Relaxed structures: Ba3FeSn2O9

A uniaxial stress strained Ba3FeSn2O9 along [11-20]. Positive strain is tensile. Indices refer to the conventional cell of the ordered crystal (P-3m1). On the cubic axes of the simpler crystal in which Fe and Sn aren't told apart, [11-20] is of the type <110>. The atoms and the rest of the lattice relaxed, so that the only stress is the imposed one.

Ba3FeSn2O9 (P-3m1), spin-polarized, relaxed in optPBE-vdW (VASP):
{"group": "P-3m1", "cell": {"a": 5.825, "c": 7.145}, "sites": [["Ba", "1a", 0, 0, 0], ["Ba", "2d", "1/3", "2/3", 0.3387], ["Fe", "1b", 0, 0, 0.5], ["O", "3e", 0, 0.5, 0], ["O", "6i", 0.1616, 0.3233, 0.6595], ["Sn", "2d", "1/3", "2/3", 0.8291]]}

Ba3FeSn2O9 (P-3m1), -1.6% uniaxial strain along [11-20], spin-polarized, relaxed in r2SCAN (VASP):
{"group": "C2/m", "cell": {"a": 10.055, "b": 5.668, "c": 7.089, "beta": 90.71}, "sites": [["Ba", "2a", 0, 0, 0], ["Ba", "4i", 0.1674, 0.5, 0.3386], ["Fe", "2c", 0, 0, 0.5], ["O", "2b", 0, 0.5, 0], ["O", "4e", 0.25, 0.25, 0], ["O", "4i", 0.1686, 0, 0.3397], ["O", "8j", 0.0773, 0.2407, 0.66], ["Sn", "4i", 0.1658, 0.5, 0.8293]]}

Ba3FeSn2O9 (P-3m1), -1.6% uniaxial strain along [11-20], spin-polarized, relaxed in PBEsol (VASP):
{"group": "C2/m", "cell": {"a": 10.0, "b": 5.642, "c": 7.057, "beta": 90.5}, "sites": [["Ba", "2a", 0, 0, 0], ["Ba", "4i", 0.1671, 0.5, 0.3386], ["Fe", "2c", 0, 0, 0.5], ["O", "2b", 0, 0.5, 0], ["O", "4e", 0.25, 0.25, 0], ["O", "4i", 0.1665, 0, 0.3417], ["O", "8j", 0.0773, 0.24, 0.659], ["Sn", "4i", 0.1659, 0.5, 0.8282]]}

Ba3FeSn2O9 (P-3m1), -1.6% uniaxial strain along [11-20], spin-polarized, relaxed in optPBE-vdW (VASP):
{"group": "C2/m", "cell": {"a": 10.212, "b": 5.731, "c": 7.165, "beta": 91.26}, "sites": [["Ba", "2a", 0, 0, 0], ["Ba", "4i", 0.1683, 0.5, 0.3384], ["Fe", "2c", 0, 0, 0.5], ["O", "2b", 0, 0.5, 0], ["O", "4e", 0.25, 0.25, 0], ["O", "4i", 0.1745, 0, 0.3411], ["O", "8j", 0.0737, 0.2375, 0.6603], ["Sn", "4i", 0.165, 0.5, 0.8292]]}

Ba3FeSn2O9 (P-3m1), -0.8% uniaxial strain along [11-20], spin-polarized, relaxed in r2SCAN (VASP):
{"group": "C2/m", "cell": {"a": 10.012, "b": 5.714, "c": 7.078, "beta": 90.32}, "sites": [["Ba", "2a", 0, 0, 0], ["Ba", "4i", 0.167, 0.5, 0.3387], ["Fe", "2c", 0, 0, 0.5], ["O", "2b", 0, 0.5, 0], ["O", "4e", 0.25, 0.25, 0], ["O", "4i", 0.1651, 0, 0.3398], ["O", "8j", 0.0793, 0.242, 0.66], ["Sn", "4i", 0.1663, 0.5, 0.8294]]}

Ba3FeSn2O9 (P-3m1), -0.8% uniaxial strain along [11-20], spin-polarized, relaxed in PBEsol (VASP):
{"group": "C2/m", "cell": {"a": 9.963, "b": 5.688, "c": 7.045, "beta": 90.23}, "sites": [["Ba", "2a", 0, 0, 0], ["Ba", "4i", 0.1668, 0.5, 0.3386], ["Fe", "2c", 0, 0, 0.5], ["O", "2b", 0, 0.5, 0], ["O", "4e", 0.25, 0.25, 0], ["O", "4i", 0.1636, 0, 0.3414], ["O", "8j", 0.079, 0.2409, 0.6589], ["Sn", "4i", 0.1663, 0.5, 0.8282]]}

Ba3FeSn2O9 (P-3m1), -0.8% uniaxial strain along [11-20], spin-polarized, relaxed in optPBE-vdW (VASP):
{"group": "C2/m", "cell": {"a": 10.131, "b": 5.778, "c": 7.155, "beta": 90.43}, "sites": [["Ba", "2a", 0, 0, 0], ["Ba", "4i", 0.1672, 0.5, 0.3387], ["Fe", "2c", 0, 0, 0.5], ["O", "2b", 0, 0.5, 0], ["O", "4e", 0.25, 0.25, 0], ["O", "4i", 0.1662, 0, 0.3408], ["O", "8j", 0.0781, 0.2407, 0.6597], ["Sn", "4i", 0.1661, 0.5, 0.8291]]}

Ba3FeSn2O9 (P-3m1), +0.8% uniaxial strain along [11-20], spin-polarized, relaxed in r2SCAN (VASP):
{"group": "C2/m", "cell": {"a": 9.951, "b": 5.807, "c": 7.058, "beta": 90.21}, "sites": [["Ba", "2a", 0, 0, 0], ["Ba", "4i", 0.1665, 0.5, 0.6615], ["Fe", "2c", 0, 0, 0.5], ["O", "2b", 0, 0.5, 0], ["O", "4e", 0.25, 0.25, 0], ["O", "4i", 0.1602, 0, 0.6602], ["O", "8j", 0.0823, 0.2439, 0.3397], ["Sn", "4i", 0.1669, 0.5, 0.1706]]}

Ba3FeSn2O9 (P-3m1), +0.8% uniaxial strain along [11-20], spin-polarized, relaxed in PBEsol (VASP):
{"group": "C2/m", "cell": {"a": 9.905, "b": 5.78, "c": 7.022, "beta": 90.18}, "sites": [["Ba", "2a", 0, 0, 0], ["Ba", "4i", 0.1666, 0.5, 0.6617], ["Fe", "2c", 0, 0, 0.5], ["O", "2b", 0, 0.5, 0], ["O", "4e", 0.25, 0.25, 0], ["O", "4i", 0.1592, 0, 0.6591], ["O", "8j", 0.0818, 0.2422, 0.3411], ["Sn", "4i", 0.1669, 0.5, 0.1718]]}

Ba3FeSn2O9 (P-3m1), +0.8% uniaxial strain along [11-20], spin-polarized, relaxed in optPBE-vdW (VASP):
{"group": "C2/m", "cell": {"a": 10.059, "b": 5.871, "c": 7.136, "beta": 90.3}, "sites": [["Ba", "2a", 0, 0, 0], ["Ba", "4i", 0.1664, 0.5, 0.6615], ["Fe", "2c", 0, 0, 0.5], ["O", "2b", 0, 0.5, 0], ["O", "4e", 0.25, 0.25, 0], ["O", "4i", 0.1586, 0, 0.6599], ["O", "8j", 0.0828, 0.2436, 0.3405], ["Sn", "4i", 0.167, 0.5, 0.1709]]}

Ba3FeSn2O9 (P-3m1), +1.6% uniaxial strain along [11-20], spin-polarized, relaxed in r2SCAN (VASP):
{"group": "C2/m", "cell": {"a": 9.928, "b": 5.853, "c": 7.048, "beta": 90.38}, "sites": [["Ba", "2a", 0, 0, 0], ["Ba", "4i", 0.1665, 0.5, 0.6616], ["Fe", "2c", 0, 0, 0.5], ["O", "2b", 0, 0.5, 0], ["O", "4e", 0.25, 0.25, 0], ["O", "4i", 0.1587, 0, 0.6601], ["O", "8j", 0.0833, 0.2445, 0.3395], ["Sn", "4i", 0.1671, 0.5, 0.1706]]}

Ba3FeSn2O9 (P-3m1), +1.6% uniaxial strain along [11-20], spin-polarized, relaxed in PBEsol (VASP):
{"group": "C2/m", "cell": {"a": 9.882, "b": 5.826, "c": 7.011, "beta": 90.32}, "sites": [["Ba", "2a", 0, 0, 0], ["Ba", "4i", 0.1666, 0.5, 0.6619], ["Fe", "2c", 0, 0, 0.5], ["O", "2b", 0, 0.5, 0], ["O", "4e", 0.25, 0.25, 0], ["O", "4i", 0.1576, 0, 0.6593], ["O", "8j", 0.0829, 0.2427, 0.3411], ["Sn", "4i", 0.1671, 0.5, 0.1718]]}

Ba3FeSn2O9 (P-3m1), +1.6% uniaxial strain along [11-20], spin-polarized, relaxed in optPBE-vdW (VASP):
{"group": "C2/m", "cell": {"a": 10.035, "b": 5.918, "c": 7.126, "beta": 90.49}, "sites": [["Ba", "2a", 0, 0, 0], ["Ba", "4i", 0.1663, 0.5, 0.6617], ["Fe", "2c", 0, 0, 0.5], ["O", "2b", 0, 0.5, 0], ["O", "4e", 0.25, 0.25, 0], ["O", "4i", 0.1567, 0, 0.6601], ["O", "8j", 0.0841, 0.2444, 0.3404], ["Sn", "4i", 0.1672, 0.5, 0.1709]]}

Ba3FeSn2O9 (P-3m1), +1.6% uniaxial strain along [11-20], other dimensions held, spin-polarized, relaxed in r2SCAN (VASP):
{"group": "C2/m", "cell": {"a": 9.978, "b": 5.853, "c": 7.068, "beta": 90.0}, "sites": [["Ba", "2a", 0, 0, 0], ["Ba", "4i", 0.1667, 0.5, 0.6614], ["Fe", "2c", 0, 0, 0.5], ["O", "2b", 0, 0.5, 0], ["O", "4e", 0.25, 0.25, 0], ["O", "4i", 0.1601, 0, 0.6602], ["O", "8j", 0.0825, 0.2441, 0.3395], ["Sn", "4i", 0.1669, 0.5, 0.1704]]}

Ba3FeSn2O9 (P-3m1), +1.6% uniaxial strain along [11-20], other dimensions held, spin-polarized, relaxed in PBEsol (VASP):
{"group": "C2/m", "cell": {"a": 9.932, "b": 5.826, "c": 7.034, "beta": 90.0}, "sites": [["Ba", "2a", 0, 0, 0], ["Ba", "4i", 0.1668, 0.5, 0.6616], ["Fe", "2c", 0, 0, 0.5], ["O", "2b", 0, 0.5, 0], ["O", "4e", 0.25, 0.25, 0], ["O", "4i", 0.159, 0, 0.6593], ["O", "8j", 0.0821, 0.2423, 0.341], ["Sn", "4i", 0.1669, 0.5, 0.1716]]}

Ba3FeSn2O9 (P-3m1), +1.6% uniaxial strain along [11-20], other dimensions held, spin-polarized, relaxed in optPBE-vdW (VASP):
{"group": "C2/m", "cell": {"a": 10.088, "b": 5.918, "c": 7.144, "beta": 90.0}, "sites": [["Ba", "2a", 0, 0, 0], ["Ba", "4i", 0.1667, 0.5, 0.6614], ["Fe", "2c", 0, 0, 0.5], ["O", "2b", 0, 0.5, 0], ["O", "4e", 0.25, 0.25, 0], ["O", "4i", 0.1589, 0, 0.66], ["O", "8j", 0.0828, 0.2434, 0.3403], ["Sn", "4i", 0.1669, 0.5, 0.1707]]}
